Relaxed structures: SO3

In SO3, one S atom in 8 was replaced by V, Se or Nb. All runs used one cell of 32 atoms, in which the atoms and the lattice relaxed.

SO3 (P21/c), relaxed in r2SCAN+D3(BJ):
{"group": "P2_1/c", "cell": {"a": 6.091, "b": 4.046, "c": 8.957, "beta": 109.95}, "sites": [["O", "4e", 0.003, 0.2238, 0.6661], ["O", "4e", 0.2853, 0.1964, 0.4386], ["O", "4e", 0.2962, 0.6421, 0.7062], ["S", "4e", 0.1797, 0.0267, 0.2946]]}

SO3 (P21/c), relaxed in rVV10:
{"group": "P2_1/c", "cell": {"a": 6.093, "b": 4.119, "c": 8.949, "beta": 109.7}, "sites": [["O", "4e", 0.0028, 0.7198, 0.1625], ["O", "4e", 0.2903, 0.7009, 0.9402], ["O", "4e", 0.3007, 0.1378, 0.2044], ["S", "4e", 0.1834, 0.5312, 0.7947]]}

V substituting for S in SO3 (P21/c), 1 in 8, spin-polarized, relaxed in r2SCAN+D3(BJ):
32
Lattice="-6.1105 4.1001 -0.0371 -6.1762 -4.198 -0.0757 3.0914 0.0578 8.3949" pbc="T T T"
O -8.04 1.261 0.438
O -1.901 1.335 0.526
O -6.65 -1.167 1.347
O -6.603 2.965 1.33
O -4.991 -3.651 1.574
S -7.853 -2.206 1.681
O -4.978 0.524 1.686
S -7.846 1.941 1.655
O -2.711 -1.464 2.429
S -5.973 -0.138 2.429
S 0.215 -0.117 2.427
O -8.829 -1.556 2.46
O -7.187 0.91 2.736
O -0.987 0.936 2.785
O -5.799 -0.826 3.643
O -5.678 3.309 3.605
O -3.552 0.705 4.649
O -3.592 -3.194 4.658
O -8.143 -0.752 5.417
O -2.066 -0.958 5.523
S -9.356 0.147 5.76
O -6.449 1.522 5.841
S -3.369 0.018 5.872
O -0.163 1.391 5.982
O -4.365 -0.762 6.502
S -1.358 -1.921 6.599
V -1.375 2.14 6.64
O -4.116 3.626 6.622
O -2.554 -2.953 6.927
O -2.74 0.96 6.922
O -1.157 -1.228 7.813
O -6.957 -1.44 8.032

V substituting for S in SO3 (P21/c), 1 in 8, spin-polarized, relaxed in rVV10:
32
Lattice="-6.0663 4.1492 -0.089 -6.1576 -4.2862 -0.0697 3.1069 0.0093 8.4643" pbc="T T T"
O -8.012 1.243 0.397
O -1.856 1.263 0.544
O -6.587 -1.251 1.338
O -6.509 2.957 1.275
O -4.886 -3.771 1.599
S -7.802 1.938 1.626
S -7.808 -2.329 1.708
O -4.89 0.469 1.7
S -5.91 -0.191 2.448
O -8.805 -1.669 2.488
O -2.713 -1.481 2.456
S 0.296 -0.165 2.46
O -7.156 0.885 2.751
O -0.93 0.911 2.862
O -5.541 3.285 3.594
O -5.755 -0.872 3.693
O -3.505 -3.219 4.609
O -3.519 0.718 4.69
O -8.212 -0.87 5.457
O -2.007 -0.996 5.551
S -9.339 0.168 5.71
O -6.365 1.46 5.824
S -3.358 0.011 5.928
O -0.1 1.287 5.934
O -4.374 -0.802 6.532
S -1.309 -1.986 6.644
O 1.793 -0.317 6.6
V -1.319 2.11 6.663
O -2.576 -3.02 6.982
O -2.726 0.936 7.023
O -1.095 -1.309 7.886
O -6.929 -1.584 8.008

V substituting for S in SO3 (P21/c), 1 in 8, spin-polarized, relaxed in r2SCAN+rVV10:
32
Lattice="-6.0759 4.0839 -0.0451 -6.1363 -4.174 -0.0782 3.0807 0.0504 8.3098" pbc="T T T"
O -8.004 1.247 0.414
O -1.901 1.317 0.508
O -6.605 -1.156 1.313
O -6.56 2.956 1.293
O -4.944 -3.616 1.554
S -7.806 1.937 1.625
S -7.81 -2.19 1.657
O -4.935 0.54 1.657
O -8.784 -1.533 2.432
O -2.702 -1.444 2.405
S -5.927 -0.13 2.399
S 0.224 -0.115 2.405
O -7.145 0.912 2.713
O -0.983 0.933 2.768
O -5.748 -0.826 3.609
O -5.634 3.286 3.571
O -3.58 -3.171 4.597
O -3.523 0.712 4.592
O -8.093 -0.752 5.329
O -2.04 -0.959 5.458
S -9.306 0.143 5.684
S -3.344 0.016 5.812
O -6.392 1.499 5.772
O -0.153 1.367 5.904
O -4.342 -0.77 6.434
S -1.334 -1.922 6.536
O -4.103 3.59 6.546
V -1.356 2.129 6.566
O -2.535 -2.949 6.866
O -2.718 0.95 6.87
O -1.131 -1.225 7.749
O -6.891 -1.408 7.944

Se substituting for S in SO3 (P21/c), 1 in 8, relaxed in r2SCAN+D3(BJ):
32
Lattice="-6.1423 4.0952 -0.0278 -6.1215 -4.0643 -0.0013 3.0284 -0.0352 8.4411" pbc="T T T"
O -1.934 1.226 0.515
O -8.075 1.27 0.486
O -6.646 -1.116 1.392
O -6.648 2.972 1.383
S -7.866 -2.144 1.725
O -4.991 0.59 1.712
S -7.88 1.951 1.702
O -4.967 -3.49 1.763
O -8.858 -1.467 2.459
O -2.722 -1.466 2.473
S -5.971 -0.086 2.463
S 0.165 -0.109 2.497
O -7.204 0.931 2.782
O -1.066 0.916 2.813
O -5.766 -0.759 3.682
O -5.791 3.3 3.683
O -3.529 -3.264 4.723
O -3.486 0.784 4.765
O -8.167 -0.824 5.51
O -2.075 -0.942 5.626
S -9.411 0.113 5.88
O -0.196 1.338 5.867
O -6.532 1.481 5.926
S -3.313 0.076 5.971
O -4.237 3.458 6.636
S -1.384 -1.947 6.696
O -4.321 -0.635 6.656
Se -1.255 2.132 6.724
O -2.606 -2.967 7.012
O -2.658 1.018 7.082
O -1.179 -1.27 7.915
O -7.196 -1.139 8.075

Se substituting for S in SO3 (P21/c), 1 in 8, relaxed in rVV10:
32
Lattice="-6.1515 4.1754 -0.0498 -6.1245 -4.1346 -0.0116 3.0536 -0.0502 8.454" pbc="T T T"
O -8.117 1.274 0.445
O -1.964 1.219 0.496
O -6.645 -1.154 1.345
O -6.65 3.011 1.328
O -4.938 -3.572 1.739
S -7.894 -2.205 1.709
O -4.968 0.586 1.682
S -7.916 1.969 1.676
S -5.957 -0.102 2.448
O -8.896 -1.516 2.457
O -2.757 -1.514 2.482
S 0.189 -0.134 2.498
O -7.223 0.933 2.792
O -1.073 0.912 2.843
O -5.743 -0.785 3.683
O -5.768 3.342 3.677
O -3.546 -3.304 4.707
O -3.499 0.808 4.749
O -8.152 -0.804 5.446
O -2.048 -0.948 5.599
O -0.126 1.369 5.849
S -9.418 0.133 5.852
O -6.484 1.531 5.896
S -3.322 0.087 5.971
O -4.246 3.534 6.636
S -1.338 -1.968 6.702
O -4.341 -0.643 6.661
Se -1.204 2.184 6.725
O -2.587 -3.009 7.044
O -2.664 1.033 7.115
O -1.126 -1.277 7.935
O -7.136 -1.137 8.091

Se substituting for S in SO3 (P21/c), 1 in 8, relaxed in r2SCAN+rVV10:
32
Lattice="-6.1072 4.0783 -0.029 -6.0861 -4.0468 -0.0081 3.0167 -0.0298 8.3496" pbc="T T T"
O -1.93 1.215 0.496
O -8.038 1.259 0.463
O -6.605 2.965 1.35
O -6.602 -1.106 1.358
O -4.926 -3.46 1.732
S -7.826 -2.131 1.696
O -4.949 0.602 1.687
S -7.84 1.947 1.676
O -8.815 -1.447 2.429
O -2.714 -1.445 2.446
S -5.927 -0.082 2.434
S 0.174 -0.105 2.47
O -7.164 0.931 2.759
O -1.061 0.915 2.794
O -5.721 -0.763 3.649
O -5.744 3.278 3.651
O -3.516 -3.237 4.654
O -3.473 0.794 4.698
O -8.115 -0.819 5.428
O -2.057 -0.935 5.55
S -9.36 0.115 5.806
O -0.182 1.32 5.799
S -3.298 0.078 5.9
O -6.48 1.468 5.853
S -1.364 -1.937 6.623
O -4.303 -0.64 6.583
O -4.22 3.436 6.567
Se -1.237 2.125 6.654
O -2.589 -2.954 6.945
O -2.644 1.016 7.017
O -1.157 -1.254 7.839
O -7.142 -1.119 7.993

Nb substituting for S in SO3 (P21/c), 1 in 8, spin-polarized, relaxed in r2SCAN+D3(BJ):
32
Lattice="-6.0744 4.2627 0.0196 -6.0542 -4.2428 0.1333 2.8713 -0.1247 8.5108" pbc="T T T"
O -1.869 1.241 0.503
O -8.129 1.248 0.66
O -6.576 -1.243 1.535
O -6.679 2.976 1.478
O -4.942 -3.866 1.811
O -4.963 0.524 1.795
S -7.758 -2.326 1.861
S -7.869 1.917 1.871
S 0.127 -0.233 2.479
O -8.759 -1.687 2.619
S -5.92 -0.158 2.572
O -2.736 -1.681 2.661
O -1.033 0.877 2.801
O -7.149 0.871 2.899
O -5.753 3.384 3.733
O -5.685 -0.807 3.797
O -3.848 -3.287 5.045
O -3.423 0.91 5.133
O -7.972 -0.457 5.492
O -2.193 -0.998 5.826
S -9.204 0.23 6.014
O -0.448 1.247 5.97
O -6.425 1.767 6.112
S -3.496 -0.026 6.228
O -4.612 -0.845 6.485
Nb -1.827 2.21 6.721
O -3.786 3.472 6.737
S -1.39 -1.926 6.854
O -2.54 -3.027 7.158
O -2.988 0.692 7.459
O -1.201 -1.28 8.094
O -7.07 -1.394 8.213

Nb substituting for S in SO3 (P21/c), 1 in 8, spin-polarized, relaxed in rVV10:
32
Lattice="-6.0523 4.3231 -0.001 -6.0504 -4.3295 0.1518 2.8655 -0.1607 8.4475" pbc="T T T"
O -1.906 1.241 0.464
O -8.159 1.179 0.625
O -6.672 2.96 1.391
O -6.546 -1.317 1.501
O -10.971 0.317 1.736
O -4.905 0.482 1.796
S -7.888 1.884 1.836
S -7.763 -2.41 1.86
S 0.154 -0.292 2.428
S -5.88 -0.207 2.578
O -8.759 -1.763 2.653
O -2.784 -1.751 2.655
O -1.023 0.843 2.8
O -7.145 0.843 2.915
O -5.666 3.374 3.672
O -5.654 -0.868 3.822
O -3.907 -3.326 5.036
O -3.433 0.939 5.111
O -8.007 -0.499 5.425
O -2.188 -1.037 5.75
O -0.461 1.305 5.866
S -9.24 0.22 5.989
O -6.379 1.746 5.994
S -3.497 -0.026 6.216
O -4.633 -0.843 6.493
Nb -1.794 2.227 6.61
O -3.835 3.555 6.72
S -1.349 -1.977 6.795
O -2.526 -3.084 7.169
O -2.94 0.698 7.45
O -1.111 -1.305 8.034
O -6.979 -1.458 8.182

Nb substituting for S in SO3 (P21/c), 1 in 8, spin-polarized, relaxed in r2SCAN+rVV10:
32
Lattice="-6.0324 4.2473 0.0133 -6.0124 -4.2278 0.1353 2.8532 -0.1338 8.4177" pbc="T T T"
O -1.869 1.225 0.484
O -8.087 1.229 0.637
O -6.632 2.963 1.439
O -6.529 -1.239 1.503
O -4.897 -3.843 1.788
S -7.713 -2.318 1.839
O -4.916 0.531 1.773
S -7.825 1.909 1.842
S -5.872 -0.156 2.545
S 0.132 -0.233 2.451
O -8.71 -1.672 2.597
O -2.731 -1.663 2.635
O -1.03 0.873 2.781
O -7.104 0.87 2.877
O -5.702 3.359 3.695
O -5.638 -0.814 3.767
O -3.824 -3.267 4.977
O -3.401 0.905 5.073
O -7.919 -0.466 5.415
O -2.171 -1.005 5.754
S -9.148 0.225 5.94
O -0.432 1.218 5.904
O -6.361 1.741 6.035
S -3.475 -0.038 6.164
O -4.59 -0.86 6.419
Nb -1.809 2.19 6.639
O -3.778 3.453 6.657
S -1.365 -1.93 6.785
O -2.519 -3.024 7.095
O -2.966 0.677 7.397
O -1.17 -1.277 8.02
O -7.016 -1.389 8.135
